Relaxed structures: ScN

In ScN, one N atom in 16 was replaced by C, O or S. All runs used one cell of 32 atoms, in which the atoms and the lattice relaxed.

C substituting for N in ScN (Fm-3m), 1 in 16, relaxed in PBEsol (Quantum ESPRESSO):
{"group": "Im-3m", "cell": {"a": 8.952}, "sites": [["C", "2a", 0, 0, 0], ["N", "6b", 0, 0, 0.5], ["N", "24h", 0, 0.251, 0.251], ["Sc", "8c", 0.25, 0.25, 0.25], ["Sc", "12d", 0, 0.25, 0.5], ["Sc", "12e", 0, 0, 0.2519]]}

O substituting for N in ScN (Fm-3m), 1 in 16, relaxed in PBEsol (Quantum ESPRESSO):
{"group": "Im-3m", "cell": {"a": 8.92}, "sites": [["N", "6b", 0, 0, 0.5], ["N", "24h", 0, 0.249, 0.249], ["O", "2a", 0, 0, 0], ["Sc", "8c", 0.25, 0.25, 0.25], ["Sc", "12d", 0, 0.25, 0.5], ["Sc", "12e", 0, 0, 0.2538]]}

S substituting for N in ScN (Fm-3m), 1 in 16, relaxed in PBEsol (Quantum ESPRESSO):
{"group": "Im-3m", "cell": {"a": 9.021}, "sites": [["N", "6b", 0, 0, 0.5], ["N", "24h", 0, 0.2512, 0.2512], ["S", "2a", 0, 0, 0], ["Sc", "8c", 0.25, 0.25, 0.25], ["Sc", "12d", 0, 0.25, 0.5], ["Sc", "12e", 0, 0, 0.2658]]}
